Relaxed structures: CuBC4N4

In CuBC4N4, one B atom in 4 was replaced by Al, Zn or Ga. All runs used one cell of 40 atoms, in which the atoms and the lattice relaxed.

CuBC4N4 (P-43m), relaxed in r2SCAN-L (VASP):
{"group": "P-43m", "cell": {"a": 5.396}, "sites": [["B", "1b", 0.5, 0.5, 0.5], ["C", "4e", 0.3308, 0.3308, 0.6692], ["Cu", "1a", 0, 0, 0], ["N", "4e", 0.2067, 0.2067, 0.7933]]}

Al substituting for B in CuBC4N4 (P-43m), 1 in 4, relaxed in r2SCAN (VASP):
{"group": "I-43m", "cell": {"a": 10.975}, "sites": [["Al", "2a", 0, 0, 0], ["B", "6b", 0, 0, 0.5], ["C", "8c", 0.1024, 0.1024, 0.1024], ["C", "24g", 0.0817, 0.0817, 0.5866], ["Cu", "8c", 0.2355, 0.2355, 0.7645], ["N", "8c", 0.1634, 0.1634, 0.1634], ["N", "24g", 0.1378, 0.1378, 0.6561]]}

Al substituting for B in CuBC4N4 (P-43m), 1 in 4, relaxed in PBEsol (VASP):
{"group": "I-43m", "cell": {"a": 10.95}, "sites": [["Al", "2a", 0, 0, 0], ["B", "6b", 0, 0, 0.5], ["C", "8c", 0.1028, 0.1028, 0.1028], ["C", "24g", 0.0816, 0.0816, 0.5869], ["Cu", "8c", 0.2354, 0.2354, 0.7646], ["N", "8c", 0.1642, 0.1642, 0.1642], ["N", "24g", 0.1381, 0.1381, 0.657]]}

Al substituting for B in CuBC4N4 (P-43m), 1 in 4, relaxed in r2SCAN-L (VASP):
{"group": "I-43m", "cell": {"a": 10.989}, "sites": [["Al", "2a", 0, 0, 0], ["B", "6b", 0, 0, 0.5], ["C", "8c", 0.1019, 0.1019, 0.1019], ["C", "24g", 0.0816, 0.0816, 0.5863], ["Cu", "8c", 0.2357, 0.2357, 0.7643], ["N", "8c", 0.1629, 0.1629, 0.1629], ["N", "24g", 0.1378, 0.1378, 0.6558]]}

Zn substituting for B in CuBC4N4 (P-43m), 1 in 4, spin-polarized, relaxed in r2SCAN (VASP):
{"group": "I-43m", "cell": {"a": 11.013}, "sites": [["B", "6b", 0, 0, 0.5], ["C", "8c", 0.1038, 0.1038, 0.1038], ["C", "24g", 0.0815, 0.0815, 0.5861], ["Cu", "8c", 0.2348, 0.2348, 0.7652], ["N", "8c", 0.1646, 0.1646, 0.1646], ["N", "24g", 0.1378, 0.1378, 0.6545], ["Zn", "2a", 0, 0, 0]]}

Zn substituting for B in CuBC4N4 (P-43m), 1 in 4, spin-polarized, relaxed in PBEsol (VASP):
{"group": "I-43m", "cell": {"a": 10.974}, "sites": [["B", "6b", 0, 0, 0.5], ["C", "8c", 0.1035, 0.1035, 0.1035], ["C", "24g", 0.0816, 0.0816, 0.5863], ["Cu", "8c", 0.2349, 0.2349, 0.7651], ["N", "8c", 0.1649, 0.1649, 0.1649], ["N", "24g", 0.1386, 0.1386, 0.6551], ["Zn", "2a", 0, 0, 0]]}

Zn substituting for B in CuBC4N4 (P-43m), 1 in 4, spin-polarized, relaxed in r2SCAN-L (VASP):
{"group": "I-43m", "cell": {"a": 11.025}, "sites": [["B", "6b", 0, 0, 0.5], ["C", "8c", 0.1037, 0.1037, 0.1037], ["C", "24g", 0.0813, 0.0813, 0.5859], ["Cu", "8c", 0.2346, 0.2346, 0.7654], ["N", "8c", 0.1646, 0.1646, 0.1646], ["N", "24g", 0.1377, 0.1377, 0.6544], ["Zn", "2a", 0, 0, 0]]}

Ga substituting for B in CuBC4N4 (P-43m), 1 in 4, relaxed in r2SCAN (VASP):
{"group": "I-43m", "cell": {"a": 10.973}, "sites": [["B", "6b", 0, 0, 0.5], ["C", "8c", 0.1022, 0.1022, 0.1022], ["C", "24g", 0.0817, 0.0817, 0.5866], ["Cu", "8c", 0.2354, 0.2354, 0.7646], ["Ga", "2a", 0, 0, 0], ["N", "8c", 0.1631, 0.1631, 0.1631], ["N", "24g", 0.138, 0.138, 0.6559]]}

Ga substituting for B in CuBC4N4 (P-43m), 1 in 4, relaxed in PBEsol (VASP):
{"group": "I-43m", "cell": {"a": 10.942}, "sites": [["B", "6b", 0, 0, 0.5], ["C", "8c", 0.1021, 0.1021, 0.1021], ["C", "24g", 0.0818, 0.0818, 0.5868], ["Cu", "8c", 0.2357, 0.2357, 0.7643], ["Ga", "2a", 0, 0, 0], ["N", "8c", 0.1635, 0.1635, 0.1635], ["N", "24g", 0.1386, 0.1386, 0.6565]]}

Ga substituting for B in CuBC4N4 (P-43m), 1 in 4, relaxed in r2SCAN-L (VASP):
{"group": "I-43m", "cell": {"a": 10.989}, "sites": [["B", "6b", 0, 0, 0.5], ["C", "8c", 0.102, 0.102, 0.102], ["C", "24g", 0.0816, 0.0816, 0.5863], ["Cu", "8c", 0.2353, 0.2353, 0.7647], ["Ga", "2a", 0, 0, 0], ["N", "8c", 0.1629, 0.1629, 0.1629], ["N", "24g", 0.1378, 0.1378, 0.6557]]}
